Relaxed structures: MgRh6P4

In MgRh6P4, every Rh atom was replaced by Co or Ag. Each began in the structure of MgRh6P4, and the atoms and the lattice relaxed within its symmetry.

MgCo6P4 (P-6m2), relaxed in PBEsol (VASP):
{"group": "P-6m2", "cell": {"a": 6.484, "c": 3.327}, "sites": [["Co", "3j", 0.535, 0.07, 0], ["Co", "3k", 0.1994, 0.3989, 0.5], ["Mg", "1a", 0, 0, 0], ["P", "1c", "1/3", "2/3", 0], ["P", "3k", 0.3751, 0.1876, 0.5]]}

MgCo6P4 (P-6m2), held on the lattice of MgRh6P4, spin-polarized, relaxed in PBEsol (VASP):
{"group": "P-6m2", "cell": {"a": 6.991, "c": 3.516}, "sites": [["Co", "3j", 0.5376, 0.0752, 0], ["Co", "3k", 0.2018, 0.4036, 0.5], ["Mg", "1a", 0, 0, 0], ["P", "1c", "1/3", "2/3", 0], ["P", "3k", 0.3762, 0.1881, 0.5]]}
